Relaxed structures: Ta8Nb2Pd

A uniaxial stress strained Ta8Nb2Pd along [010]. Positive strain is tensile. Indices refer to the conventional cell of the ordered crystal (C2/m). The atoms and the rest of the lattice relaxed, so that the only stress is the imposed one.

Ta8Nb2Pd (C2/m), relaxed in PBEsol (Quantum ESPRESSO):
{"group": "C2/m", "cell": {"a": 16.53, "b": 3.289, "c": 7.247, "beta": 105.2}, "sites": [["Nb", "4i", 0.2265, 0.5, 0.6349], ["Pd", "2a", 0, 0, 0], ["Ta", "4i", 0.0446, 0.5, 0.7261], ["Ta", "4i", 0.0907, 0, 0.4546], ["Ta", "4i", 0.1365, 0.5, 0.18], ["Ta", "4i", 0.1825, 0, 0.9081]]}

Ta8Nb2Pd (C2/m), -1.6% uniaxial strain along [010], relaxed in r2SCAN (VASP):
{"group": "C2/m", "cell": {"a": 16.767, "b": 3.264, "c": 7.355, "beta": 105.18}, "sites": [["Nb", "4i", 0.227, 0.5, 0.6355], ["Pd", "2a", 0, 0, 0], ["Ta", "4i", 0.0446, 0.5, 0.7261], ["Ta", "4i", 0.091, 0, 0.4559], ["Ta", "4i", 0.1367, 0.5, 0.1804], ["Ta", "4i", 0.1828, 0, 0.908]]}

Ta8Nb2Pd (C2/m), -1.6% uniaxial strain along [010], relaxed in PBEsol (Quantum ESPRESSO):
{"group": "C2/m", "cell": {"a": 16.638, "b": 3.237, "c": 7.285, "beta": 105.18}, "sites": [["Nb", "4i", 0.2265, 0.5, 0.6348], ["Pd", "2a", 0, 0, 0], ["Ta", "4i", 0.0447, 0.5, 0.726], ["Ta", "4i", 0.0909, 0, 0.4547], ["Ta", "4i", 0.1365, 0.5, 0.1801], ["Ta", "4i", 0.1825, 0, 0.908]]}

Ta8Nb2Pd (C2/m), -0.8% uniaxial strain along [010], relaxed in r2SCAN (VASP):
{"group": "C2/m", "cell": {"a": 16.711, "b": 3.291, "c": 7.335, "beta": 105.18}, "sites": [["Nb", "4i", 0.2271, 0.5, 0.6355], ["Pd", "2a", 0, 0, 0], ["Ta", "4i", 0.0446, 0.5, 0.7261], ["Ta", "4i", 0.0908, 0, 0.4558], ["Ta", "4i", 0.1367, 0.5, 0.1804], ["Ta", "4i", 0.1828, 0, 0.9081]]}

Ta8Nb2Pd (C2/m), -0.8% uniaxial strain along [010], relaxed in PBEsol (Quantum ESPRESSO):
{"group": "C2/m", "cell": {"a": 16.585, "b": 3.263, "c": 7.265, "beta": 105.19}, "sites": [["Nb", "4i", 0.2265, 0.5, 0.6349], ["Pd", "2a", 0, 0, 0], ["Ta", "4i", 0.0447, 0.5, 0.726], ["Ta", "4i", 0.0908, 0, 0.4547], ["Ta", "4i", 0.1365, 0.5, 0.1801], ["Ta", "4i", 0.1825, 0, 0.9081]]}

Ta8Nb2Pd (C2/m), +0.8% uniaxial strain along [010], relaxed in r2SCAN (VASP):
{"group": "C2/m", "cell": {"a": 16.598, "b": 3.344, "c": 7.299, "beta": 105.17}, "sites": [["Nb", "4i", 0.2271, 0.5, 0.6354], ["Pd", "2a", 0, 0, 0], ["Ta", "4i", 0.0445, 0.5, 0.7261], ["Ta", "4i", 0.0905, 0, 0.4554], ["Ta", "4i", 0.1366, 0.5, 0.1801], ["Ta", "4i", 0.1828, 0, 0.9082]]}

Ta8Nb2Pd (C2/m), +0.8% uniaxial strain along [010], relaxed in PBEsol (Quantum ESPRESSO):
{"group": "C2/m", "cell": {"a": 16.474, "b": 3.316, "c": 7.229, "beta": 105.19}, "sites": [["Nb", "4i", 0.2265, 0.5, 0.6349], ["Pd", "2a", 0, 0, 0], ["Ta", "4i", 0.0445, 0.5, 0.7261], ["Ta", "4i", 0.0906, 0, 0.4544], ["Ta", "4i", 0.1365, 0.5, 0.1797], ["Ta", "4i", 0.1825, 0, 0.908]]}

Ta8Nb2Pd (C2/m), +1.6% uniaxial strain along [010], relaxed in r2SCAN (VASP):
{"group": "C2/m", "cell": {"a": 16.543, "b": 3.37, "c": 7.282, "beta": 105.17}, "sites": [["Nb", "4i", 0.2271, 0.5, 0.6354], ["Pd", "2a", 0, 0, 0], ["Ta", "4i", 0.0445, 0.5, 0.7262], ["Ta", "4i", 0.0903, 0, 0.4552], ["Ta", "4i", 0.1366, 0.5, 0.1798], ["Ta", "4i", 0.1827, 0, 0.9081]]}

Ta8Nb2Pd (C2/m), +1.6% uniaxial strain along [010], relaxed in PBEsol (Quantum ESPRESSO):
{"group": "C2/m", "cell": {"a": 16.42, "b": 3.342, "c": 7.211, "beta": 105.17}, "sites": [["Nb", "4i", 0.2265, 0.5, 0.6348], ["Pd", "2a", 0, 0, 0], ["Ta", "4i", 0.0445, 0.5, 0.7262], ["Ta", "4i", 0.0904, 0, 0.4541], ["Ta", "4i", 0.1365, 0.5, 0.1794], ["Ta", "4i", 0.1825, 0, 0.9079]]}

Ta8Nb2Pd (C2/m), +1.6% uniaxial strain along [010], other dimensions held, relaxed in r2SCAN (VASP):
{"group": "C2/m", "cell": {"a": 16.654, "b": 3.37, "c": 7.316, "beta": 105.18}, "sites": [["Nb", "4i", 0.2272, 0.5, 0.6356], ["Pd", "2a", 0, 0, 0], ["Ta", "4i", 0.0445, 0.5, 0.7259], ["Ta", "4i", 0.0904, 0, 0.4555], ["Ta", "4i", 0.1367, 0.5, 0.18], ["Ta", "4i", 0.1828, 0, 0.9082]]}

Ta8Nb2Pd (C2/m), +1.6% uniaxial strain along [010], other dimensions held, relaxed in PBEsol (Quantum ESPRESSO):
{"group": "C2/m", "cell": {"a": 16.529, "b": 3.342, "c": 7.246, "beta": 105.2}, "sites": [["Nb", "4i", 0.2266, 0.5, 0.635], ["Pd", "2a", 0, 0, 0], ["Ta", "4i", 0.0445, 0.5, 0.726], ["Ta", "4i", 0.0905, 0, 0.4545], ["Ta", "4i", 0.1366, 0.5, 0.1797], ["Ta", "4i", 0.1826, 0, 0.9081]]}
